Computed properties of TiPdP (P-62m)

TiPdP was derived from ScPdP (P-62m) by replacing Sc by Ti.

Our DFT code relaxed the cell in r2SCAN, with our DFT code's soft PAW datasets, plane waves to 500 eV, Gaussian smearing of 0.1 eV. A copy was also relaxed with PBEsol (our DFT code).

Computing times, on virtual CPUs of a shared Intel Xeon server
Method | k-points | One run
r2SCAN (our DFT code) | 6×6×9 | 74 s on 1 CPU
PBEsol (our DFT code) | 6×6×9 | 69 s on 1 CPU
r2SCAN+rVV10 (our DFT code) | 6×6×9 | 84 s on 1 CPU
HSE06 (our DFT code) | 6×6×9 | 2 min on 6 CPUs
One run is the wall time to compute the 9-atom cell from scratch, at fixed geometry with those k-points, plus any analysis of its bands, orbitals and charges, which differs between methods.

The formation energy's elemental references include orthorhombic P. The resistivity is only the part that phonons cause in a perfect, ordered crystal, by the Boltzmann equation with harmonic phonons and no thermal expansion. In tests, half of 74 compounds measured 1.1 to 2 times r2SCAN's value, or 1.2 to 2.1 times PBEsol's, in part from their defects. A quarter measured more, carbides often several times as much, and a few about a third less than was computed. With a mean free path under about 3 nm a real metal's resistivity begins to saturate. That is left out, and may be why PBEsol puts titanium's and vanadium's about 25% high. Vanadium's is 60% high in r2SCAN, which makes its coupling too strong. The mean over directions is the inverse of the mean conductivity, and is near a polycrystal's value.

The crystal is hexagonal, P-62m (No. 189), with a = 6.327 Å, c = 3.730 Å. Its sites are P 1a (0, 0, 0), 2d (1/3, 2/3, 1/2); Ti 3f (0, 0.4009, 0); Pd 3g (0, 0.7344, 1/2).

Property | r2SCAN | PBEsol
Formation energy (eV/atom) | −0.974 | −1.016
Volume per atom (Å³) | 14.37 | 14.03
Resistivity from phonons at 300 K (mean over directions), in μΩ cm | n/a | 120
Bulk modulus (GPa) | n/a | 188

It has no band gap in r2SCAN, and the states at the Fermi level are mainly Ti d. It has none in HSE06 either. VdW-DF2 in the program VASP disagrees on the volume per atom, giving 15.79 Å³.

At 0 K, r2SCAN finds no imaginary vibration in a supercell of 144 atoms, though the machine-learned potential PET-OMat-S finds a vibration that is very soft or unstable.